Computed properties of BeCdHg4Zn2Te8 (Cm)

BeCdHg4Zn2Te8 was derived from CdHg2ZnTe4 (P3m1; itself made from CdTe by substitution) by replacing 50% of the Cd by Mg in an ordered pattern, then replacing Mg by Be.

r2SCAN: meta-GGA DFT (VASP), gave the structure
HSE06: hybrid DFT (VASP), at the r2SCAN geometry
PBEsol: plane-wave DFT (VASP), relaxed for itself

Computing times, on virtual CPUs of a shared Intel Xeon server
Method | k-points | One run
r2SCAN (VASP) | 5×3×5 | 6.5 min on 16 CPUs
PBEsol (VASP) | 5×3×5 | 3.7 min on 8 CPUs
HSE06 (VASP) | 3×2×3 | 14 min on 16 CPUs
One run is the wall time to compute the 16-atom cell from scratch, at fixed geometry with those k-points, plus any analysis of its bands, orbitals and charges, which differs between methods.

Spin-orbit coupling is left out of the properties listed below, though the crystal holds Hg and Te.

The crystal is monoclinic (Cm). Its primitive cell in fractional coordinates:
a, b, c = 4.465, 7.755, 15.44 Å; α, β, γ = 104.63°, 98.31°, 90°
Zn 0.8711 0.8787 0.7422
Zn 0.3718 0.363 0.7436
Be 0.2542 0.9243 0.5084
Cd 0.7537 0.4249 0.5074
Te 0.402 0.0667 0.8041
Te 0.8963 0.5638 0.7926
Te 0.7806 0.8084 0.5612
Te 0.2824 0.2533 0.5648
Te 0.1704 0.8343 0.3407
Te 0.6586 0.3266 0.3173
Te 0.5322 0.5391 0.0645
Te 0.032 0.0249 0.0641
Hg 0.4986 0.1679 0.9972
Hg 0.9911 0.6564 0.9821
Hg 0.6276 0.6373 0.2553
Hg 0.1272 0.1138 0.2545

At 0 K, the machine-learned potential PET-OMat-S finds a vibration that is very soft or unstable.

Property | r2SCAN | HSE06 | PBEsol
Band gap (eV) | 0.36 | 0.78 | 0.00
Formation energy (eV/atom) | −0.322 | n/a | −0.218
Volume per atom (Å³) | 31.97 | n/a | 31.14
Harmonic-mean electron mass (m_e) | 0.046 | n/a | n/a

In r2SCAN the gap is direct; the valence edge is mainly Te p; the conduction edge is mainly Hg s and Te s.